Relaxed structures: Mo3Al

Biaxial strain was applied to Mo3Al in the (111) plane. Positive strain is tensile. The atoms and the rest of the lattice relaxed, so that the only stress is the imposed one.

Mo3Al (Pm-3n), +0.75% biaxial strain in the (111) plane, relaxed in r2SCAN (VASP):
{"group": "R-3c", "cell": {"a": 7.053, "c": 8.52}, "sites": [["Al", "6b", 0, 0, 0], ["Mo", "18e", 0, 0.2503, 0.25]]}

Mo3Al (Pm-3n), +0.75% biaxial strain in the (111) plane, relaxed in PBEsol (VASP):
{"group": "R-3c", "cell": {"a": 7.014, "c": 8.473}, "sites": [["Al", "6b", 0, 0, 0], ["Mo", "18e", 0, 0.2503, 0.25]]}

Mo3Al (Pm-3n), +1.5% biaxial strain in the (111) plane, relaxed in r2SCAN (VASP):
{"group": "R-3c", "cell": {"a": 7.106, "c": 8.468}, "sites": [["Al", "6b", 0, 0, 0], ["Mo", "18e", 0, 0.2507, 0.25]]}

Mo3Al (Pm-3n), +1.5% biaxial strain in the (111) plane, relaxed in PBEsol (VASP):
{"group": "R-3c", "cell": {"a": 7.067, "c": 8.42}, "sites": [["Al", "6b", 0, 0, 0], ["Mo", "18e", 0, 0.2507, 0.25]]}

Mo3Al (Pm-3n), +2.25% biaxial strain in the (111) plane, relaxed in r2SCAN (VASP):
{"group": "R-3c", "cell": {"a": 7.158, "c": 8.416}, "sites": [["Al", "6b", 0, 0, 0], ["Mo", "18e", 0, 0.251, 0.25]]}

Mo3Al (Pm-3n), +2.25% biaxial strain in the (111) plane, relaxed in PBEsol (VASP):
{"group": "R-3c", "cell": {"a": 7.119, "c": 8.368}, "sites": [["Al", "6b", 0, 0, 0], ["Mo", "18e", 0, 0.2511, 0.25]]}

Mo3Al (Pm-3n), +2.25% biaxial strain in the (111) plane, other dimensions held, relaxed in r2SCAN (VASP):
{"group": "R-3c", "cell": {"a": 7.158, "c": 8.574}, "sites": [["Al", "6b", 0, 0, 0], ["Mo", "18e", 0, 0.2506, 0.25]]}

Mo3Al (Pm-3n), +2.25% biaxial strain in the (111) plane, other dimensions held, relaxed in PBEsol (VASP):
{"group": "R-3c", "cell": {"a": 7.119, "c": 8.527}, "sites": [["Al", "6b", 0, 0, 0], ["Mo", "18e", 0, 0.2506, 0.25]]}
